Monoclinic Zr4NiPdP2 from first principles

Zr4NiPdP2 was built from Zr4CoPdP2 (Pm) by replacing Co by Mn, then replacing Mn by Ni.

r2SCAN: meta-GGA DFT (VASP), gave the structure
PBEsol: plane-wave DFT (VASP), relaxed for itself
PET-OMat-S: machine-learned potential, relaxed for itself
OFR2: meta-GGA DFT (VASP), at the r2SCAN geometry

Computing times, on virtual CPUs of a shared Intel Xeon server
Method | k-points | One run
r2SCAN (VASP) | 8×11×6 | not given
r2SCAN (GPAW) | 8×11×6 | 8.1 min on 8 CPUs
PBEsol (VASP) | 8×11×6 | not given
OFR2 (VASP) | 8×11×6 | not given
SCAN (VASP) | 8×11×6 | not given
PET-OMat-S | n/a | under 1 s on 1 CPU
PBEsol+DMFT (w2dynamics) | 10×8×6 | not given
One run is the wall time to compute the 8-atom cell from scratch, at fixed geometry with those k-points, plus any analysis of its bands, orbitals and charges, which differs between methods. DMFT's k-points and times are for primitive cells, which can have fewer atoms, and one run covers its bands and all the iterations of its loop.

The properties listed below are for a state with no moment on Ni. The formation energy's elemental references include orthorhombic P. OFR2 is an orbital-free form of r2SCAN, made for metals, which takes the density's Laplacian in place of the kinetic energy density. The density of states is a broadened average over interpolated bands, and can be 20% or more from the value at the Fermi level itself.

data_Zr4NiPdP2
_symmetry_space_group_name_H-M 'Pm'
_symmetry_Int_Tables_number 6
_cell_length_a 5.317
_cell_length_b 3.69
_cell_length_c 7.589
_cell_angle_alpha 90
_cell_angle_beta 110.31
_cell_angle_gamma 90
loop_
_atom_site_label
_atom_site_fract_x
_atom_site_fract_y
_atom_site_fract_z
P1 0.599 0 0.1385
P2 0.8696 0.5 0.7251
Ni1 0.0715 0 0.6432
Zr1 0.9988 0 0.001
Zr2 0.5057 0 0.5213
Zr3 0.9382 0.5 0.371
Zr4 0.4407 0.5 0.8592
Pd1 0.3595 0.5 0.2316

Property | Method and value
Formation energy (eV/atom) | r2SCAN gives −1.069, PBEsol gives −1.055, PET-OMat-S gives −0.993
Volume per atom (Å³) | r2SCAN gives 17.45, PBEsol gives 17.01, PET-OMat-S gives 17.49
Bulk modulus (GPa) | PET-OMat-S gives 144
Density of states at E_F (states/eV per atom) | r2SCAN gives 0.61, PBEsol gives 0.72, OFR2 gives 0.67

It has no band gap in r2SCAN. Dynamical mean-field theory (PBEsol+DMFT in w2dynamics; U = 8.5 eV and J = 0.93 eV on Ni d; U = 5.1 eV and J = 0.7 eV on Pd d; a static U of 2 eV on P p) describes the paramagnet at 600 K. Such results depend on U and J, and some true Mott insulators stay metals. The paramagnet is a Fermi liquid. It has a mass enhancement of 1.0 and no large unscreened d moment.

At 0 K, PET-OMat-S finds no imaginary vibration in a supercell of 32 atoms.